Relaxed structures: WCrO6

In WCrO6 at 2.5 GPa, every W atom was replaced by Se or Te. Each began in the structure of WCrO6, and the atoms and the lattice relaxed at 2.5 GPa within its symmetry.

WCrO6 (P4cc), at 2.5 GPa, relaxed in PBEsol (VASP):
{"group": "P4cc", "cell": {"a": 4.932, "c": 7.896}, "sites": [["Cr", "2a", 0, 0, 0.2023], ["O", "2a", 0, 0, 0.0036], ["O", "2b", 0.5, 0.5, 0.0095], ["O", "8d", 0.1715, 0.3095, 0.75], ["W", "2b", 0.5, 0.5, 0.2847]]}

SeCrO6 (P4cc), at 2.5 GPa, relaxed in PBEsol (VASP):
{"group": "P4cc", "cell": {"a": 4.712, "c": 8.555}, "sites": [["Cr", "2a", 0, 0, 0.1962], ["O", "2a", 0, 0, 0.0135], ["O", "2b", 0.5, 0.5, 0.4878], ["O", "8d", 0.1777, 0.321, 0.751], ["Se", "2b", 0.5, 0.5, 0.2984]]}

TeCrO6 (P4cc), at 2.5 GPa, relaxed in PBEsol (VASP):
{"group": "P4cc", "cell": {"a": 4.976, "c": 7.701}, "sites": [["Cr", "2a", 0, 0, 0.2083], ["O", "2a", 0, 0, 0.0052], ["O", "2b", 0.5, 0.5, 0.0014], ["O", "8d", 0.1659, 0.3106, 0.7586], ["Te", "2b", 0.5, 0.5, 0.2508]]}
